Relaxed structures: Sc2InAlN4

In Sc2InAlN4, every In atom was replaced by Ga or Y. Each began in the structure of Sc2InAlN4, and the atoms and the lattice relaxed within its symmetry.

Sc2InAlN4 (P4mm), relaxed in LDA (VASP):
{"group": "P4mm", "cell": {"a": 3.13, "c": 8.748}, "sites": [["Al", "1b", 0.5, 0.5, 0.7541], ["In", "1a", 0, 0, 0.5044], ["N", "1a", 0, 0, 0.2423], ["N", "1a", 0, 0, 0.7543], ["N", "1b", 0.5, 0.5, 0.5193], ["N", "1b", 0.5, 0.5, 0.9907], ["Sc", "1a", 0, 0, 0.9905], ["Sc", "1b", 0.5, 0.5, 0.2445]]}

Sc2InAlN4 (P4mm), relaxed in HISS (our DFT code):
{"group": "P4mm", "cell": {"a": 3.146, "c": 8.765}, "sites": [["Al", "1b", 0.5, 0.5, 0.7527], ["In", "1a", 0, 0, 0.5067], ["N", "1a", 0, 0, 0.2447], ["N", "1a", 0, 0, 0.7533], ["N", "1b", 0.5, 0.5, 0.5185], ["N", "1b", 0.5, 0.5, 0.9884], ["Sc", "1a", 0, 0, 0.9888], ["Sc", "1b", 0.5, 0.5, 0.2468]]}

Sc2GaAlN4 (P4mm), unstable to distortion according to a learned potential, relaxed in LDA (VASP):
{"group": "P4mm", "cell": {"a": 3.07, "c": 8.417}, "sites": [["Al", "1b", 0.5, 0.5, 0.7458], ["Ga", "1a", 0, 0, 0.5059], ["N", "1a", 0, 0, 0.2552], ["N", "1a", 0, 0, 0.7402], ["N", "1b", 0.5, 0.5, 0.5145], ["N", "1b", 0.5, 0.5, 0.9875], ["Sc", "1a", 0, 0, 0.9908], ["Sc", "1b", 0.5, 0.5, 0.2602]]}

Sc2GaAlN4 (P4mm), unstable to distortion according to a learned potential, relaxed in HISS (our DFT code):
{"group": "P4mm", "cell": {"a": 3.087, "c": 8.438}, "sites": [["Al", "1b", 0.5, 0.5, 0.7439], ["Ga", "1a", 0, 0, 0.5077], ["N", "1a", 0, 0, 0.2582], ["N", "1a", 0, 0, 0.7394], ["N", "1b", 0.5, 0.5, 0.5149], ["N", "1b", 0.5, 0.5, 0.9854], ["Sc", "1a", 0, 0, 0.9886], ["Sc", "1b", 0.5, 0.5, 0.2619]]}

Sc2YAlN4 (P4mm), unstable to distortion according to a learned potential, relaxed in LDA (VASP):
{"group": "P4mm", "cell": {"a": 3.176, "c": 8.956}, "sites": [["Al", "1b", 0.5, 0.5, 0.7559], ["N", "1a", 0, 0, 0.2397], ["N", "1a", 0, 0, 0.761], ["N", "1b", 0.5, 0.5, 0.5316], ["N", "1b", 0.5, 0.5, 0.99], ["Sc", "1a", 0, 0, 0.9871], ["Sc", "1b", 0.5, 0.5, 0.2288], ["Y", "1a", 0, 0, 0.506]]}

Sc2YAlN4 (P4mm), unstable to distortion according to a learned potential, relaxed in HISS (our DFT code):
{"group": "P4mm", "cell": {"a": 3.209, "c": 8.982}, "sites": [["Al", "1b", 0.5, 0.5, 0.7559], ["N", "1a", 0, 0, 0.2391], ["N", "1a", 0, 0, 0.7613], ["N", "1b", 0.5, 0.5, 0.5294], ["N", "1b", 0.5, 0.5, 0.9884], ["Sc", "1a", 0, 0, 0.9863], ["Sc", "1b", 0.5, 0.5, 0.2301], ["Y", "1a", 0, 0, 0.5095]]}

Sc2YAlN4 (P4mm), held on the lattice of Sc2InAlN4, relaxed in LDA (VASP):
{"group": "P4mm", "cell": {"a": 3.13, "c": 8.748}, "sites": [["Al", "1b", 0.5, 0.5, 0.756], ["N", "1a", 0, 0, 0.2404], ["N", "1a", 0, 0, 0.7599], ["N", "1b", 0.5, 0.5, 0.5263], ["N", "1b", 0.5, 0.5, 0.9901], ["Sc", "1a", 0, 0, 0.9895], ["Sc", "1b", 0.5, 0.5, 0.2333], ["Y", "1a", 0, 0, 0.5045]]}

Sc2YAlN4 (P4mm), held on the lattice of Sc2InAlN4, relaxed in HISS (our DFT code):
{"group": "P4mm", "cell": {"a": 3.145, "c": 8.768}, "sites": [["Al", "1b", 0.5, 0.5, 0.7559], ["N", "1a", 0, 0, 0.2402], ["N", "1a", 0, 0, 0.7601], ["N", "1b", 0.5, 0.5, 0.523], ["N", "1b", 0.5, 0.5, 0.9889], ["Sc", "1a", 0, 0, 0.989], ["Sc", "1b", 0.5, 0.5, 0.2353], ["Y", "1a", 0, 0, 0.5076]]}
